Relaxed structures: TiSiO4

The outermost plane of O on both faces of a (010) film of TiSiO4 was replaced by S or Se. The film has 24 atoms in its cell. They relaxed, at the in-plane lattice that an earlier step gave it.

A (010) film of TiSiO4, about 9 Å thick (on the ordered crystal's own axes), relaxed in PBEsol:
24
Lattice="5.1591 0.0001 0 -2.0566 4.7915 0 0 0 21.3956" pbc="T T F"
O 3.975 0.958 6.541
O 0.208 3.141 6.499
Ti 0.687 4.673 7.328
Si -0.923 2.32 7.542
O 2.653 1.816 8.236
O -1.118 3.973 8.153
O 0.14 1.721 8.718
O 1.526 4 8.842
Si 1.588 2.375 9.525
Ti -1.893 4.691 9.665
O 1.604 0.841 10.353
O 2.953 3.034 10.517
O 0.373 3.034 10.879
O 4.183 0.841 11.043
Ti 0.687 4.691 11.731
Si -0.992 2.375 11.871
O -1.053 4 12.553
O 2.719 1.721 12.678
O 0.074 1.816 13.159
O 1.461 3.973 13.243
Si 1.657 2.32 13.854
Ti -1.893 4.673 14.067
O 1.395 0.958 14.854
O 2.788 3.141 14.897

A (010) film of TiSiO4, about 9 Å thick (on the ordered crystal's own axes), relaxed in r2SCAN:
24
Lattice="5.1591 0.0001 0 -2.0566 4.7915 0 0 0 21.3956" pbc="T T F"
O 3.979 0.963 6.546
O 0.208 3.135 6.498
Ti 0.685 4.673 7.323
Si -0.919 2.32 7.543
O -1.121 3.97 8.146
O 2.659 1.819 8.241
O 0.142 1.731 8.714
O 1.521 3.993 8.842
Si 1.593 2.371 9.525
Ti -1.905 4.694 9.656
O 1.601 0.84 10.347
O 2.955 3.032 10.511
O 0.376 3.032 10.885
O 4.181 0.84 11.049
Ti 0.674 4.694 11.74
Si -0.986 2.371 11.871
O -1.058 3.993 12.554
O 2.722 1.731 12.681
O 0.08 1.819 13.154
O 1.458 3.97 13.249
Si 1.661 2.32 13.852
Ti -1.895 4.672 14.073
O 1.4 0.963 14.849
O 2.788 3.135 14.897

A (010) film of TiSiO4, about 9 Å thick (on the ordered crystal's own axes), with S for the outermost O, relaxed in PBEsol:
24
Lattice="5.1591 0.0001 0 -2.0566 4.7915 0 0 0 21.3959" pbc="T T F"
S -0.141 3.31 5.814
S 4.295 0.53 6.075
Ti 2.68 0.022 7.416
Si -0.965 2.359 7.537
O 2.659 1.862 8.155
O -0.99 3.914 8.303
O 0.164 1.723 8.662
O 1.557 4.011 8.87
Si 1.544 2.418 9.565
Ti -1.913 4.707 9.666
O 1.628 0.867 10.316
O 2.937 3.026 10.533
O 0.358 3.026 10.863
O 4.208 0.867 11.08
Ti 0.667 4.707 11.73
Si -1.035 2.418 11.831
O -1.022 4.01 12.526
O 2.744 1.723 12.734
O 1.59 3.914 13.093
O 0.079 1.862 13.241
Si 1.615 2.359 13.859
Ti 0.1 0.022 13.98
S 1.715 0.53 15.321
S 2.438 3.311 15.582

A (010) film of TiSiO4, about 9 Å thick (on the ordered crystal's own axes), with S for the outermost O, relaxed in r2SCAN:
24
Lattice="5.1591 0.0001 0 -2.0566 4.7915 0 0 0 21.3959" pbc="T T F"
S -0.158 3.309 5.813
S 4.303 0.53 6.074
Ti 2.683 0.017 7.394
Si -0.964 2.366 7.549
O 2.672 1.86 8.16
O -0.994 3.913 8.307
O 0.17 1.734 8.656
O 1.555 4.001 8.869
Si 1.549 2.417 9.568
Ti -1.926 4.71 9.658
O 1.625 0.869 10.315
O 2.941 3.023 10.532
O 0.361 3.023 10.863
O 4.204 0.869 11.081
Ti 0.653 4.71 11.738
Si -1.031 2.417 11.828
O -1.025 4.001 12.527
O 2.75 1.734 12.739
O 1.585 3.913 13.089
O 0.093 1.86 13.236
Si 1.616 2.366 13.847
Ti 0.104 0.017 14.002
S 1.724 0.53 15.322
S 2.422 3.309 15.583

A (010) film of TiSiO4, about 9 Å thick (on the ordered crystal's own axes), with Se for the outermost O, spin-polarized, relaxed in PBEsol:
24
Lattice="5.1591 0.0001 0 -2.0566 4.7915 0 0 0 21.3959" pbc="T T F"
Se 4.028 1.133 5.737
Se 0.783 3.199 5.686
Ti 0.542 4.697 7.413
Si 4.092 2.333 7.648
O -1.16 3.963 7.99
O 2.642 1.743 8.287
O 0.108 1.731 8.696
O 1.485 3.91 8.834
Si 1.547 2.35 9.616
Ti 3.082 4.725 9.638
O 1.572 0.784 10.348
O 2.997 2.974 10.482
O 0.418 2.974 10.913
O 4.152 0.784 11.048
Si 4.127 2.35 11.78
Ti 0.502 4.725 11.758
O -1.095 3.91 12.562
O 2.687 1.731 12.7
O 0.063 1.743 13.109
O 1.42 3.963 13.406
Si 1.512 2.333 13.748
Ti 3.121 4.697 13.983
Se 1.448 1.133 15.659
Se 3.363 3.199 15.709

A (010) film of TiSiO4, about 9 Å thick (on the ordered crystal's own axes), with Se for the outermost O, spin-polarized, relaxed in r2SCAN (doubtful):
24
Lattice="5.1591 0.0001 0 -2.0566 4.7915 0 0 0 21.3959" pbc="T T F"
Se 0.809 3.393 5.515
Se 4.203 1.218 5.742
Ti 0.548 4.687 7.402
Si 4.061 2.299 7.695
O -1.136 3.922 7.95
O 2.617 1.716 8.257
O 0.093 1.726 8.695
O 1.45 3.849 8.809
Si 1.504 2.328 9.648
Ti 3.035 4.717 9.637
O 1.572 0.76 10.326
O 2.961 2.925 10.473
O 0.381 2.925 10.923
O 4.152 0.76 11.069
Si 4.084 2.328 11.748
Ti 0.455 4.717 11.759
O -1.129 3.849 12.587
O 2.673 1.726 12.701
O 0.037 1.716 13.139
O 1.443 3.922 13.445
Si 1.481 2.299 13.701
Ti 3.128 4.687 13.994
Se 1.624 1.218 15.654
Se 3.388 3.393 15.881
